Relaxed structures: InN

In InN, one In atom in 16 was replaced by Ge or Pb. All runs used one cell of 32 atoms, in which the atoms and the lattice relaxed.

Ge substituting for In in InN (F-43m), 1 in 16, relaxed in PBE (VASP):
{"group": "I-43m", "cell": {"a": 10.047}, "sites": [["Ge", "2a", 0, 0, 0], ["In", "6b", 0, 0, 0.5], ["In", "24g", 0.0017, 0.2478, 0.7522], ["N", "8c", 0.1112, 0.1112, 0.1112], ["N", "24g", 0.1242, 0.3732, 0.3732]]}

Pb substituting for In in InN (F-43m), 1 in 16, relaxed in PBE (VASP):
{"group": "I-43m", "cell": {"a": 10.146}, "sites": [["In", "6b", 0, 0, 0.5], ["In", "24g", 0.0015, 0.2518, 0.7482], ["N", "8c", 0.1279, 0.1279, 0.1279], ["N", "24g", 0.1247, 0.1247, 0.625], ["Pb", "2a", 0, 0, 0]]}
